Relaxed structures: AuBeSb

In AuBeSb, one Au atom in 8 was replaced by Mg or Hg. All runs used one cell of 24 atoms, in which the atoms and the lattice relaxed.

Mg substituting for Au in AuBeSb (Cmc21), 1 in 8, relaxed in PBEsol (VASP):
24
Lattice="-4.3366 0.0076 7.1749 4.3366 0.0076 7.1749 4.3366 7.4945 0.0078" pbc="T T T"
Au -0.039 0.019 0.363
Au 2.168 3.75 0.448
Sb 2.168 6.269 2.912
Sb -0.245 2.629 3.046
Au 2.168 3.671 3.629
Au 0.056 0.044 3.764
Be 2.168 1.259 3.995
Be 4.187 5.071 4.126
Sb 2.168 1.257 6.439
Sb -2.168 1.22 6.641
Sb 0.041 5.016 6.578
Sb 4.295 5.016 6.578
Au 0.039 0.027 7.538
Au 2.168 3.704 7.562
Be 6.505 6.289 7.684
Be 0.044 2.492 7.792
Be 4.293 2.492 7.792
Be 2.168 6.233 7.804
Sb 0.245 2.637 10.22
Sb 2.168 6.022 10.224
Au -0.056 0.051 10.939
Be 4.486 5.079 11.3
Be 2.168 1.095 11.366
Mg 2.168 3.772 12.057

Hg substituting for Au in AuBeSb (Cmc21), 1 in 8, relaxed in PBEsol (VASP):
24
Lattice="-4.333 0.0086 7.3002 4.333 0.0086 7.3002 4.333 7.5162 0.0087" pbc="T T T"
Au 2.166 3.744 0.275
Au -0.01 0.018 0.412
Sb -0.047 2.549 3.012
Sb 2.166 6.266 2.977
Au 0.006 0.026 3.91
Au 2.166 3.75 3.937
Be 2.166 1.265 4.185
Be 4.209 5.092 4.284
Sb 2.166 1.243 6.649
Sb -2.166 1.21 6.697
Sb 0.037 5.051 6.725
Sb 4.296 5.051 6.725
Au 0.01 0.027 7.712
Au 2.166 3.728 7.665
Be -0.003 2.513 7.875
Be 4.336 2.513 7.875
Be 6.499 6.264 7.866
Be 2.166 6.257 7.967
Sb 0.047 2.557 10.312
Sb 2.166 6.208 10.382
Au -0.006 0.034 11.21
Be 2.166 1.14 11.55
Be 4.457 5.1 11.584
Hg 2.166 3.749 11.825
